Relaxed structures: Co2Si3

In Co2Si3, every Co atom was replaced by Ni, Ir or Pt. Each began in the structure of Co2Si3, and the atoms and the lattice relaxed within its symmetry.

Co2Si3 (P-4c2), unstable to distortion according to a learned potential, relaxed in r2SCAN (VASP):
{"group": "P-4c2", "cell": {"a": 5.344, "c": 8.319}, "sites": [["Co", "2a", 0, 0, 0.25], ["Co", "2d", 0.5, 0.5, 0], ["Co", "4i", 0, 0.5, 0.1304], ["Si", "4e", 0.3276, 0.3276, 0.25], ["Si", "8j", 0.1524, 0.3004, 0.906]]}

Ni2Si3 (P-4c2), unstable to distortion according to a learned potential, relaxed in PBEsol (VASP):
{"group": "P-4c2", "cell": {"a": 5.477, "c": 8.314}, "sites": [["Ni", "2a", 0, 0, 0.25], ["Ni", "2d", 0.5, 0.5, 0], ["Ni", "4i", 0, 0.5, 0.1307], ["Si", "4e", 0.3284, 0.3284, 0.25], ["Si", "8j", 0.153, 0.304, 0.9047]]}

Ir2Si3 (P-4c2), unstable to distortion according to a learned potential, relaxed in PBEsol (VASP):
{"group": "P-4c2", "cell": {"a": 5.748, "c": 8.674}, "sites": [["Ir", "2a", 0, 0, 0.25], ["Ir", "2d", 0.5, 0.5, 0], ["Ir", "4i", 0, 0.5, 0.1388], ["Si", "4e", 0.3397, 0.3397, 0.25], ["Si", "8j", 0.1436, 0.3104, 0.9048]]}

Pt2Si3 (P-4c2), unstable to distortion according to a learned potential, relaxed in PBEsol (VASP):
{"group": "P-4c2", "cell": {"a": 5.946, "c": 8.656}, "sites": [["Pt", "2a", 0, 0, 0.25], ["Pt", "2d", 0.5, 0.5, 0], ["Pt", "4i", 0, 0.5, 0.1345], ["Si", "4e", 0.3386, 0.3386, 0.25], ["Si", "8j", 0.1437, 0.3184, 0.8985]]}

Pt2Si3 (P-4c2), held on the lattice of Co2Si3, relaxed in r2SCAN (VASP):
{"group": "P-4c2", "cell": {"a": 5.343, "c": 8.319}, "sites": [["Pt", "2a", 0, 0, 0.25], ["Pt", "2d", 0.5, 0.5, 0], ["Pt", "4i", 0, 0.5, 0.1197], ["Si", "4e", 0.3354, 0.3354, 0.25], ["Si", "8j", 0.1442, 0.3248, 0.8886]]}

Pt2Si3 (P-4c2), held on the lattice of Co2Si3, relaxed in PBEsol (VASP):
{"group": "P-4c2", "cell": {"a": 5.332, "c": 8.333}, "sites": [["Pt", "2a", 0, 0, 0.25], ["Pt", "2d", 0.5, 0.5, 0], ["Pt", "4i", 0, 0.5, 0.1253], ["Si", "4e", 0.3388, 0.3388, 0.25], ["Si", "8j", 0.1419, 0.3188, 0.8953]]}
